Relaxed structures: GeSnSSe

Hydrostatic pressure was applied to GeSnSSe. The atoms and the lattice relaxed at each pressure.

GeSnSSe (R3m), at 2 GPa, relaxed in PBEsol:
{"group": "R3m", "cell": {"a": 3.945, "c": 19.577}, "sites": [["Ge", "3a", 0, 0, 0.4997], ["S", "3a", 0, 0, 0.7528], ["Se", "3a", 0, 0, 0.2407], ["Sn", "3a", 0, 0, 0.0068]]}

GeSnSSe (R3m), at 4 GPa, relaxed in PBEsol:
{"group": "R3m", "cell": {"a": 3.91, "c": 19.342}, "sites": [["Ge", "3a", 0, 0, 0.4984], ["S", "3a", 0, 0, 0.7542], ["Se", "3a", 0, 0, 0.2417], ["Sn", "3a", 0, 0, 0.0057]]}

GeSnSSe (R3m), at 8 GPa, relaxed in PBEsol:
{"group": "R3m", "cell": {"a": 3.846, "c": 19.048}, "sites": [["Ge", "3a", 0, 0, 0.5028], ["S", "3a", 0, 0, 0.2444], ["Se", "3a", 0, 0, 0.7575], ["Sn", "3a", 0, 0, 0.9952]]}
